Relaxed structures: YNi2Si2

A uniaxial stress strained YNi2Si2 along [100]. Positive strain is tensile. The atoms and the rest of the lattice relaxed, so that the only stress is the imposed one.

YNi2Si2 (I4/mmm), -0.8% uniaxial strain along [100], relaxed in PBEsol (GPAW):
{"group": "Immm", "cell": {"a": 3.895, "b": 3.931, "c": 9.491}, "sites": [["Ni", "4j", 0, 0.5, 0.2507], ["Si", "4i", 0, 0, 0.3732], ["Y", "2a", 0, 0, 0]]}

YNi2Si2 (I4/mmm), +0.8% uniaxial strain along [100], relaxed in PBEsol (GPAW):
{"group": "Immm", "cell": {"a": 3.923, "b": 3.958, "c": 9.432}, "sites": [["Ni", "4j", 0, 0.5, 0.2507], ["Si", "4i", 0, 0, 0.3724], ["Y", "2a", 0, 0, 0]]}

YNi2Si2 (I4/mmm), +1.6% uniaxial strain along [100], relaxed in PBEsol (GPAW):
{"group": "Immm", "cell": {"a": 3.919, "b": 3.99, "c": 9.404}, "sites": [["Ni", "4j", 0, 0.5, 0.2513], ["Si", "4i", 0, 0, 0.372], ["Y", "2a", 0, 0, 0]]}

YNi2Si2 (I4/mmm), +1.6% uniaxial strain along [100], relaxed in r2SCAN (GPAW):
{"group": "Immm", "cell": {"a": 3.944, "b": 4.014, "c": 9.445}, "sites": [["Ni", "4j", 0, 0.5, 0.2511], ["Si", "4i", 0, 0, 0.3713], ["Y", "2a", 0, 0, 0]]}

YNi2Si2 (I4/mmm), +1.6% uniaxial strain along [100], other dimensions held, relaxed in PBEsol (GPAW):
{"group": "Immm", "cell": {"a": 3.927, "b": 3.99, "c": 9.46}, "sites": [["Ni", "4j", 0, 0.5, 0.2512], ["Si", "4i", 0, 0, 0.372], ["Y", "2a", 0, 0, 0]]}
